Monoclinic La2ScInO6 from first principles

La2ScInO6 was built from LaInO3 (Pnma) by replacing 50% of the In by Sc in an ordered pattern.

Method
We optimised the atoms and lattice with plane-wave PBEsol in VASP, keeping the symmetry. We then ran the hybrid HSE06 (VASP) on the result. For comparison we relaxed it with the machine-learned potential MACE-MPA-0+D3(BJ).

Computing times, on virtual CPUs of a shared server
Method | k-points | One run
PBEsol (VASP) | 4×3×4 | 4.2 min on 6 CPUs
r2SCAN (VASP) | 4×3×4 | 4.3 min on 12 CPUs
HSE06 (VASP) | 2×2×2 | 8.8 min on 12 CPUs
MACE-MPA-0+D3(BJ) | n/a | under 1 s on 1 CPU
One run is the wall time to compute the 20-atom cell from scratch, at fixed geometry with those k-points, plus any analysis of its bands, orbitals and charges, which differs between methods.

Structure
The crystal is monoclinic (P21/c). Its primitive cell in extended XYZ format, in Å:
20
Lattice="5.8596 0 0 0 8.1339 -0.0024 0 -0.0017 5.6703" pbc="T T T"
O 0.243 1.993 3.457
O 2.687 6.061 0.62
O 3.173 2.071 5.047
O 5.617 6.139 2.211
O 1.147 0.459 1.155
O 1.725 7.644 3.938
O 4.077 3.607 1.679
O 4.655 4.554 4.564
O 4.712 7.673 4.513
O 4.135 0.488 1.73
O 1.782 4.525 3.989
O 1.205 3.578 1.104
Sc 0 -0.001 2.835
Sc 2.93 4.067 -0.001
In 2.93 0 0
In 0 4.066 2.834
La 5.555 2.026 0.083
La 3.234 6.093 2.917
La 2.625 2.04 2.751
La 0.304 6.106 5.585

Properties
Band gap (eV): PBEsol gives 4.20, HSE06 gives 5.99
Formation energy (eV/atom): PBEsol gives −3.132, MACE-MPA-0+D3(BJ) gives −3.283
Volume per atom (Å³): PBEsol gives 13.51, MACE-MPA-0+D3(BJ) gives 13.69
Bulk modulus (GPa): MACE-MPA-0+D3(BJ) gives 157

In PBEsol the valence edge is mainly O p.

Stability
At 0 K, MACE-MPA-0+D3(BJ) finds no imaginary vibration in a supercell of 80 atoms.